Relaxed structures: IrCu3

Hydrostatic pressure was applied to IrCu3. The atoms and the lattice relaxed at each pressure.

IrCu3 (Cmmm), unstable to distortion according to a learned potential, relaxed in r2SCAN (VASP):
{"group": "Cmmm", "cell": {"a": 2.678, "b": 4.41, "c": 8.567}, "sites": [["Cu", "2d", 0, 0, 0.5], ["Cu", "4l", 0, 0.5, 0.2604], ["Ir", "2a", 0, 0, 0]]}

IrCu3 (Cmmm), unstable to distortion according to a learned potential, relaxed in LDA (SIESTA):
{"group": "Cmmm", "cell": {"a": 2.662, "b": 4.319, "c": 8.382}, "sites": [["Cu", "2d", 0, 0, 0.5], ["Cu", "4l", 0, 0.5, 0.2612], ["Ir", "2a", 0, 0, 0]]}

IrCu3 (Cmmm), at 4 GPa, relaxed in r2SCAN (VASP):
{"group": "Cmmm", "cell": {"a": 2.669, "b": 4.379, "c": 8.492}, "sites": [["Cu", "2d", 0, 0, 0.5], ["Cu", "4l", 0, 0.5, 0.261], ["Ir", "2a", 0, 0, 0]]}

IrCu3 (Cmmm), at 4 GPa, relaxed in PBEsol (Quantum ESPRESSO):
{"group": "Cmmm", "cell": {"a": 2.652, "b": 4.359, "c": 8.457}, "sites": [["Cu", "2d", 0, 0, 0.5], ["Cu", "4l", 0, 0.5, 0.2605], ["Ir", "2a", 0, 0, 0]]}

IrCu3 (Cmmm), at 4 GPa, relaxed in LDA (SIESTA):
{"group": "Cmmm", "cell": {"a": 2.652, "b": 4.296, "c": 8.323}, "sites": [["Cu", "2d", 0, 0, 0.5], ["Cu", "4l", 0, 0.5, 0.2616], ["Ir", "2a", 0, 0, 0]]}

IrCu3 (Cmmm), at 8 GPa, relaxed in r2SCAN (VASP):
{"group": "Cmmm", "cell": {"a": 2.661, "b": 4.35, "c": 8.425}, "sites": [["Cu", "2d", 0, 0, 0.5], ["Cu", "4l", 0, 0.5, 0.2614], ["Ir", "2a", 0, 0, 0]]}

IrCu3 (Cmmm), at 8 GPa, relaxed in PBEsol (Quantum ESPRESSO):
{"group": "Cmmm", "cell": {"a": 2.643, "b": 4.329, "c": 8.387}, "sites": [["Cu", "2d", 0, 0, 0.5], ["Cu", "4l", 0, 0.5, 0.261], ["Ir", "2a", 0, 0, 0]]}

IrCu3 (Cmmm), at 8 GPa, relaxed in LDA (SIESTA):
{"group": "Cmmm", "cell": {"a": 2.639, "b": 4.278, "c": 8.271}, "sites": [["Cu", "2d", 0, 0, 0.5], ["Cu", "4l", 0, 0.5, 0.2619], ["Ir", "2a", 0, 0, 0]]}

IrCu3 (Cmmm), at 12 GPa, relaxed in r2SCAN (VASP):
{"group": "Cmmm", "cell": {"a": 2.652, "b": 4.325, "c": 8.365}, "sites": [["Cu", "2d", 0, 0, 0.5], ["Cu", "4l", 0, 0.5, 0.2618], ["Ir", "2a", 0, 0, 0]]}

IrCu3 (Cmmm), at 12 GPa, relaxed in PBEsol (Quantum ESPRESSO):
{"group": "Cmmm", "cell": {"a": 2.635, "b": 4.305, "c": 8.332}, "sites": [["Cu", "2d", 0, 0, 0.5], ["Cu", "4l", 0, 0.5, 0.2613], ["Ir", "2a", 0, 0, 0]]}

IrCu3 (Cmmm), at 12 GPa, relaxed in LDA (SIESTA):
{"group": "Cmmm", "cell": {"a": 2.633, "b": 4.252, "c": 8.22}, "sites": [["Cu", "2d", 0, 0, 0.5], ["Cu", "4l", 0, 0.5, 0.2624], ["Ir", "2a", 0, 0, 0]]}
